Relaxed structures: ZrSeTe

In ZrSeTe, one Te atom in 12 (site 1 of 4) was replaced by Cl, As or Sb. All runs used one cell of 36 atoms, in which the atoms and the lattice relaxed.

ZrSeTe (Cm), relaxed in r2SCAN+D3(BJ):
{"group": "Cm", "cell": {"a": 14.731, "b": 3.881, "c": 13.484, "beta": 117.3}, "sites": [["Se", "2a", 0.1139, 0.5, 0.4778], ["Se", "2a", 0.3778, 0, 0.5216], ["Se", "2a", 0.3792, 0.5, 0.2733], ["Se", "2a", 0.3817, 0.5, 0.7716], ["Te", "2a", 0.1346, 0.5, 0.9822], ["Te", "2a", 0.135, 0, 0.7299], ["Te", "2a", 0.1351, 0, 0.236], ["Te", "2a", 0.3624, 0, 0.0173], ["Zr", "2a", 0.4925, 0, 0.7432], ["Zr", "2a", 0.4933, 0.5, 0.4946], ["Zr", "2a", 0.4967, 0.5, 0.9956], ["Zr", "2a", 0.4979, 0, 0.2569]]}

ZrSeTe (Cm), relaxed in rVV10:
{"group": "Cm", "cell": {"a": 14.772, "b": 3.909, "c": 13.607, "beta": 117.62}, "sites": [["Se", "2a", 0.1175, 0.5, 0.4803], ["Se", "2a", 0.3746, 0, 0.5192], ["Se", "2a", 0.3772, 0.5, 0.2718], ["Se", "2a", 0.3782, 0.5, 0.7699], ["Te", "2a", 0.1365, 0.5, 0.9831], ["Te", "2a", 0.1368, 0, 0.7313], ["Te", "2a", 0.1384, 0, 0.2375], ["Te", "2a", 0.3608, 0, 0.0169], ["Zr", "2a", 0.4909, 0, 0.742], ["Zr", "2a", 0.4933, 0.5, 0.4945], ["Zr", "2a", 0.4966, 0.5, 0.9951], ["Zr", "2a", 0.4994, 0, 0.2584]]}

ZrSeTe (Cm), relaxed in r2SCAN+D3(BJ)-ATM:
{"group": "Cm", "cell": {"a": 14.809, "b": 3.887, "c": 13.504, "beta": 117.17}, "sites": [["Se", "2a", 0.1128, 0.5, 0.4771], ["Se", "2a", 0.3789, 0, 0.5224], ["Se", "2a", 0.3798, 0.5, 0.2738], ["Se", "2a", 0.383, 0.5, 0.7722], ["Te", "2a", 0.1339, 0, 0.2356], ["Te", "2a", 0.1339, 0.5, 0.9821], ["Te", "2a", 0.1343, 0, 0.7295], ["Te", "2a", 0.3631, 0, 0.0175], ["Zr", "2a", 0.4929, 0, 0.7433], ["Zr", "2a", 0.4933, 0.5, 0.4945], ["Zr", "2a", 0.4967, 0.5, 0.9954], ["Zr", "2a", 0.4975, 0, 0.2566]]}

ZrSeTe (Cm), relaxed in HSE06+D3(BJ):
{"group": "Cm", "cell": {"a": 14.126, "b": 3.794, "c": 13.209, "beta": 117.96}, "sites": [["Se", "2a", 0.1224, 0.5, 0.4825], ["Se", "2a", 0.3699, 0, 0.5172], ["Se", "2a", 0.3727, 0.5, 0.7682], ["Se", "2a", 0.3728, 0.5, 0.2696], ["Te", "2a", 0.1407, 0, 0.7338], ["Te", "2a", 0.141, 0.5, 0.9855], ["Te", "2a", 0.1433, 0, 0.2394], ["Te", "2a", 0.3561, 0, 0.0149], ["Zr", "2a", 0, 0.5, 0.2572], ["Zr", "2a", 0.491, 0, 0.7425], ["Zr", "2a", 0.4936, 0.5, 0.4943], ["Zr", "2a", 0.4966, 0.5, 0.995]]}

Cl substituting for Te (site 1 of 4) in ZrSeTe (Cm), 1 in 12, relaxed in r2SCAN+D3(BJ):
36
Lattice="7.3866 -5.7977 0.0119 -7.3866 -5.7977 -0.0119 -1.1975 -5.7977 -11.8875" pbc="T T T"
Te -3.317 -15.459 -11.682
Te -3.317 -11.597 -11.682
Te -3.314 -7.73 -11.739
Te -0.633 -13.528 -9.067
Te -0.641 -9.661 -9.046
Te -0.641 -5.8 -9.046
Zr -2.769 -11.581 -8.853
Zr 4.617 -9.677 -8.841
Zr -2.829 -7.73 -8.814
Se -4.664 -9.667 -8.657
Se 2.723 -11.591 -8.645
Se 2.714 -7.73 -8.643
Se -2.468 -11.629 -6.166
Se 4.918 -9.629 -6.154
Se -2.46 -7.73 -6.194
Zr 3.051 -7.73 -6.084
Zr 3.031 -11.579 -5.992
Zr -4.356 -9.679 -6.004
Se 1.165 -9.655 -5.691
Se -6.216 -7.73 -5.689
Se 1.165 -5.805 -5.691
Cl 3.27 -7.73 -3.379
Te -3.719 -9.7 -3.183
Te -3.719 -5.761 -3.183
Zr 1.42 -9.723 -3.023
Zr -5.857 -7.73 -3.046
Zr 1.42 -5.738 -3.023
Se -0.345 -11.606 -2.732
Se -0.345 -7.73 -2.739
Se -0.345 -3.855 -2.732
Te 2.134 -9.656 -0.235
Te 2.134 -5.805 -0.235
Te 2.125 -1.933 -0.162
Zr 0.003 -7.73 -0.059
Zr 0 -3.85 -0.014
Zr 0 -0.015 -0.014

Cl substituting for Te (site 1 of 4) in ZrSeTe (Cm), 1 in 12, relaxed in rVV10:
36
Lattice="7.4094 -5.849 -0.0152 -7.4094 -5.849 0.0152 -1.1573 -5.849 -11.9646" pbc="T T T"
Te -3.305 -15.595 -11.751
Te -3.305 -11.701 -11.751
Te -3.304 -7.799 -11.822
Te -0.562 -13.648 -9.113
Te -0.573 -9.746 -9.091
Te -0.573 -5.851 -9.091
Zr -2.729 -11.681 -8.894
Zr 4.68 -9.765 -8.909
Zr -2.799 -7.799 -8.842
Se 2.745 -11.695 -8.73
Se -4.664 -9.751 -8.715
Se 2.741 -7.799 -8.722
Se -2.416 -11.729 -6.171
Se 4.994 -9.718 -6.186
Se -2.41 -7.799 -6.204
Zr 3.101 -7.799 -6.137
Zr 3.059 -11.675 -6.044
Zr -4.35 -9.772 -6.029
Se 1.164 -9.738 -5.758
Se 1.164 -5.859 -5.758
Se -6.246 -7.799 -5.731
Cl 3.298 -7.799 -3.401
Te -3.701 -9.782 -3.179
Te -3.701 -5.816 -3.179
Zr 1.42 -9.812 -3.055
Zr -5.879 -7.799 -3.065
Zr 1.42 -5.785 -3.055
Se -0.376 -11.709 -2.769
Se -0.375 -7.799 -2.774
Se -0.376 -3.889 -2.769
Te 2.161 -9.742 -0.236
Te 2.161 -5.855 -0.236
Te 2.149 -1.95 -0.158
Zr 0.003 -7.799 -0.065
Zr -0.004 -3.878 -0.017
Zr -0.004 -0.021 -0.017

Cl substituting for Te (site 1 of 4) in ZrSeTe (Cm), 1 in 12, relaxed in HSE06+D3(BJ):
36
Lattice="7.0925 -5.6724 -0.0526 -7.0925 -5.6724 0.0526 -1.0464 -5.6724 -11.5679" pbc="T T T"
Te -3.16 -15.121 -11.375
Te -3.16 -11.35 -11.375
Te -3.158 -7.563 -11.448
Te -0.436 -13.236 -8.794
Te -0.446 -9.452 -8.776
Te -0.446 -5.675 -8.776
Zr -2.561 -11.331 -8.595
Zr 4.531 -9.468 -8.647
Zr -2.621 -7.563 -8.564
Se 2.623 -11.341 -8.487
Se 2.622 -7.563 -8.468
Se -4.47 -9.458 -8.434
Se 4.873 -9.43 -5.987
Se -2.217 -7.563 -5.974
Se -2.219 -11.369 -5.935
Zr 2.967 -11.33 -5.862
Zr 3.006 -7.563 -5.933
Zr -4.125 -9.469 -5.81
Se 1.096 -9.439 -5.596
Se 1.096 -5.687 -5.596
Se -6.003 -7.563 -5.54
Cl 3.236 -7.563 -3.272
Te -3.484 -9.48 -3.031
Zr 1.382 -9.508 -2.954
Te -3.484 -5.647 -3.031
Zr 1.382 -5.618 -2.954
Zr -5.629 -7.563 -2.922
Se -0.411 -11.349 -2.702
Se -0.403 -7.563 -2.705
Se -0.411 -3.778 -2.702
Te 2.115 -9.449 -0.209
Te 2.115 -5.677 -0.209
Zr -0.002 -7.563 -0.056
Te 2.101 -1.891 -0.142
Zr -0.01 -3.766 -0.02
Zr -0.01 -0.015 -0.02

As substituting for Te (site 1 of 4) in ZrSeTe (Cm), 1 in 12, relaxed in r2SCAN+D3(BJ):
36
Lattice="7.3267 -5.7905 -0.0456 -7.3267 -5.7905 0.0456 -1.0949 -5.7905 -11.9068" pbc="T T T"
Te -3.228 -15.438 -11.679
Te -3.228 -11.585 -11.679
Te -3.238 -7.721 -11.731
Te -0.558 -13.511 -9.083
Te -0.569 -9.647 -9.115
Te -0.569 -5.794 -9.115
Zr -2.72 -11.596 -8.778
Zr 4.607 -9.636 -8.824
Zr -2.712 -7.721 -8.829
Se 2.766 -11.575 -8.684
Se -4.561 -9.656 -8.639
Se 2.764 -7.721 -8.639
Se -2.347 -11.57 -6.152
Se 4.98 -9.662 -6.198
Se -2.368 -7.721 -6.187
Zr 3.071 -11.576 -6.017
Zr -4.256 -9.656 -5.971
Zr 3.103 -7.721 -5.89
Se 1.195 -9.67 -5.762
Se 1.195 -5.772 -5.762
Se -6.131 -7.721 -5.699
As 3.419 -7.721 -3.29
Te -3.672 -9.658 -3.158
Te -3.672 -5.784 -3.158
Zr 1.528 -9.568 -3.118
Zr -5.883 -7.721 -3.051
Zr 1.528 -5.873 -3.118
Se -0.338 -11.565 -2.756
Se -0.338 -3.877 -2.756
Se -0.377 -7.721 -2.714
Te 2.098 -9.648 -0.217
Te 2.098 -5.793 -0.217
Te 2.09 -1.93 -0.231
Zr -0.03 -11.571 -0.101
Zr -0.022 -7.721 -0.066
Zr -0.03 -3.87 -0.101

As substituting for Te (site 1 of 4) in ZrSeTe (Cm), 1 in 12, relaxed in rVV10:
36
Lattice="7.3676 -5.8469 -0.0703 -7.3676 -5.8469 0.0703 -1.0614 -5.8469 -11.9833" pbc="T T T"
Te -3.22 -15.587 -11.751
Te -3.22 -11.698 -11.751
Te -3.231 -7.796 -11.811
Te -0.514 -9.74 -9.158
Te -0.514 -5.852 -9.158
Te -0.503 -13.643 -9.125
Zr 4.671 -9.73 -8.886
Zr -2.688 -7.796 -8.872
Zr -2.697 -11.709 -8.816
Se 2.796 -11.687 -8.768
Se -4.572 -9.751 -8.698
Se 2.793 -7.796 -8.718
Se -2.312 -11.683 -6.16
Se 5.055 -9.756 -6.23
Se -2.337 -7.796 -6.197
Zr 3.105 -11.689 -6.069
Zr -4.262 -9.75 -5.999
Zr 3.146 -7.796 -5.938
Se 1.198 -9.762 -5.826
Se 1.198 -5.83 -5.826
Se -6.172 -7.796 -5.74
As 3.473 -7.796 -3.302
Te -3.669 -9.752 -3.154
Zr 1.539 -9.66 -3.152
Zr 1.539 -5.931 -3.152
Te -3.669 -5.84 -3.154
Zr -5.921 -7.796 -3.061
Se -0.362 -11.676 -2.796
Se -0.398 -7.796 -2.751
Se -0.362 -3.916 -2.796
Te 2.125 -9.743 -0.214
Te 2.125 -5.849 -0.214
Te 2.116 -1.949 -0.231
Zr -0.031 -11.683 -0.108
Zr -0.023 -7.796 -0.07
Zr -0.031 -3.908 -0.108

As substituting for Te (site 1 of 4) in ZrSeTe (Cm), 1 in 12, relaxed in HSE06+D3(BJ):
36
Lattice="7.045 -5.666 -0.1117 -7.045 -5.666 0.1117 -0.9434 -5.666 -11.5815" pbc="T T T"
Te -3.062 -15.106 -11.369
Te -3.062 -11.335 -11.369
Te -3.073 -7.555 -11.442
Te -0.367 -13.221 -8.803
Te -0.378 -9.437 -8.833
Te -0.378 -5.672 -8.833
Zr 4.532 -9.431 -8.63
Zr -2.512 -7.555 -8.582
Zr -2.513 -11.345 -8.518
Se 2.672 -11.325 -8.526
Se 2.675 -7.555 -8.468
Se -4.373 -9.45 -8.415
Se 4.933 -9.458 -6.032
Se -2.137 -7.555 -5.963
Se -2.112 -11.317 -5.921
Zr 3.01 -11.329 -5.889
Zr -4.035 -9.446 -5.777
Zr 3.051 -7.555 -5.755
Se 1.13 -9.455 -5.665
Se 1.13 -5.654 -5.665
Se -5.921 -7.555 -5.542
As 3.39 -7.555 -3.17
Te -3.447 -9.451 -3.004
Zr 1.477 -9.369 -3.045
Te -3.447 -5.659 -3.004
Zr 1.477 -5.741 -3.045
Zr -5.642 -7.555 -2.918
Se -0.4 -11.317 -2.72
Se -0.434 -7.555 -2.677
Se -0.4 -3.792 -2.72
Te 2.084 -9.441 -0.195
Te 2.084 -5.668 -0.195
Te 2.08 -1.889 -0.211
Zr -0.027 -11.323 -0.096
Zr -0.022 -7.555 -0.059
Zr -0.027 -3.786 -0.096

Sb substituting for Te (site 1 of 4) in ZrSeTe (Cm), 1 in 12, relaxed in r2SCAN+D3(BJ):
36
Lattice="7.3475 -5.7939 -0.024 -7.3475 -5.7939 0.024 -1.1337 -5.7939 -11.935" pbc="T T T"
Te -3.26 -7.725 -11.76
Te -3.267 -15.453 -11.721
Te -3.267 -11.585 -11.721
Te -0.602 -13.519 -9.106
Te -0.604 -9.657 -9.122
Te -0.604 -5.793 -9.122
Zr 4.585 -9.646 -8.852
Zr -2.749 -7.725 -8.867
Zr -2.762 -11.598 -8.828
Se 2.741 -11.588 -8.699
Se -4.607 -9.657 -8.675
Se 2.738 -7.725 -8.679
Se -2.406 -11.579 -6.195
Se 4.942 -9.666 -6.219
Se -2.411 -7.725 -6.22
Zr 3.048 -11.589 -6.041
Zr -4.299 -9.655 -6.017
Zr 3.044 -7.725 -5.981
Se 1.168 -9.67 -5.752
Se 1.168 -5.78 -5.752
Se -6.174 -7.725 -5.712
Te -3.689 -9.671 -3.197
Sb 3.684 -7.725 -3.175
Te -3.689 -5.779 -3.197
Zr 1.467 -9.628 -3.103
Zr -5.882 -7.725 -3.06
Zr 1.467 -5.822 -3.103
Se -0.347 -11.594 -2.739
Se -0.369 -7.725 -2.721
Se -0.347 -3.857 -2.739
Te 2.101 -9.645 -0.225
Te 2.101 -5.806 -0.225
Te 2.103 -1.931 -0.223
Zr -0.012 -11.576 -0.071
Zr -0.029 -7.725 -0.051
Zr -0.012 -3.874 -0.071

Sb substituting for Te (site 1 of 4) in ZrSeTe (Cm), 1 in 12, relaxed in rVV10:
36
Lattice="7.3865 -5.8461 -0.0454 -7.3865 -5.8461 0.0454 -1.1052 -5.8461 -12.0134" pbc="T T T"
Te -3.264 -15.592 -11.796
Te -3.264 -11.69 -11.796
Te -3.255 -7.795 -11.834
Te -0.551 -9.745 -9.164
Te -0.551 -5.844 -9.164
Te -0.549 -13.641 -9.15
Zr -2.743 -11.703 -8.869
Zr 4.644 -9.733 -8.914
Zr -2.726 -7.795 -8.91
Se 2.764 -11.693 -8.782
Se 2.758 -7.795 -8.761
Se -4.622 -9.743 -8.736
Se 5.011 -9.75 -6.251
Se -2.376 -11.686 -6.206
Se -2.379 -7.795 -6.23
Zr 3.081 -11.694 -6.095
Zr -4.306 -9.741 -6.05
Zr 3.071 -7.795 -6.038
Se 1.162 -9.758 -5.816
Se -6.217 -7.795 -5.754
Se 1.162 -5.831 -5.816
Te -3.683 -9.76 -3.197
Sb 3.736 -7.795 -3.198
Te -3.683 -5.829 -3.197
Zr 1.469 -9.718 -3.137
Zr -5.913 -7.795 -3.071
Zr 1.469 -5.871 -3.137
Se -0.373 -11.699 -2.775
Se -0.393 -7.795 -2.757
Se -0.373 -3.89 -2.775
Te 2.131 -9.731 -0.223
Te 2.131 -5.858 -0.223
Te 2.133 -1.949 -0.22
Zr -0.009 -11.679 -0.073
Zr -0.028 -7.795 -0.055
Zr -0.009 -3.91 -0.073

Sb substituting for Te (site 1 of 4) in ZrSeTe (Cm), 1 in 12, relaxed in r2SCAN+D3(BJ)-ATM:
36
Lattice="7.3889 -5.8019 -0.0044 -7.3889 -5.8019 0.0044 -1.1721 -5.8019 -11.974" pbc="T T T"
Te -3.308 -15.474 -11.761
Te -3.308 -11.601 -11.761
Te -3.301 -7.736 -11.798
Te -0.645 -9.671 -9.158
Te -0.645 -5.801 -9.158
Te -0.643 -13.538 -9.142
Zr -2.806 -11.614 -8.865
Zr 4.583 -9.659 -8.869
Zr -2.792 -7.736 -8.903
Se 2.741 -11.604 -8.712
Se -4.648 -9.67 -8.707
Se 2.738 -7.736 -8.692
Se -2.454 -7.736 -6.254
Se -2.449 -11.595 -6.23
Se 4.94 -9.678 -6.234
Zr 3.049 -11.605 -6.052
Zr -4.34 -9.669 -6.047
Zr 3.044 -7.736 -5.992
Se 1.169 -9.684 -5.757
Se 1.169 -5.788 -5.757
Se -6.213 -7.736 -5.736
Te -3.725 -9.686 -3.223
Sb 3.689 -7.736 -3.181
Te -3.725 -5.786 -3.223
Zr 1.47 -9.642 -3.106
Zr -5.919 -7.736 -3.082
Zr 1.47 -5.83 -3.106
Se -0.342 -11.61 -2.74
Se -0.363 -7.736 -2.722
Se -0.342 -3.862 -2.74
Te 2.104 -9.658 -0.225
Te 2.104 -5.814 -0.225
Te 2.105 -1.934 -0.223
Zr -0.013 -11.593 -0.071
Zr -0.013 -3.879 -0.071
Zr -0.029 -7.736 -0.05

Sb substituting for Te (site 1 of 4) in ZrSeTe (Cm), 1 in 12, relaxed in HSE06+D3(BJ):
36
Lattice="7.0641 -5.662 -0.0938 -7.0641 -5.662 0.0938 -0.9755 -5.662 -11.6036" pbc="T T T"
Te -3.086 -7.549 -11.456
Te -3.094 -15.102 -11.404
Te -3.094 -11.321 -11.404
Te -0.4 -13.211 -8.82
Te -0.404 -9.436 -8.833
Te -0.404 -5.663 -8.833
Zr 4.517 -9.427 -8.653
Zr -2.547 -11.333 -8.56
Zr -2.537 -7.549 -8.603
Se 2.653 -11.324 -8.538
Se 2.652 -7.549 -8.512
Se -4.411 -9.437 -8.444
Se 4.899 -9.446 -6.05
Se -2.165 -11.315 -5.956
Se -2.172 -7.549 -5.982
Zr 2.991 -11.326 -5.908
Zr -4.073 -9.435 -5.815
Zr 2.989 -7.549 -5.849
Se 1.099 -9.45 -5.658
Se 1.099 -5.649 -5.658
Se -5.961 -7.549 -5.549
Sb 3.632 -7.549 -3.08
Te -3.46 -9.452 -3.035
Zr 1.418 -9.413 -3.033
Zr 1.418 -5.685 -3.033
Te -3.46 -5.647 -3.035
Zr -5.638 -7.549 -2.921
Se -0.413 -11.335 -2.702
Se -0.431 -7.549 -2.685
Se -0.413 -3.764 -2.702
Te 2.09 -9.426 -0.204
Te 2.09 -5.672 -0.204
Te 2.095 -1.887 -0.201
Zr -0.007 -11.312 -0.067
Zr -0.007 -3.786 -0.067
Zr -0.026 -7.549 -0.049
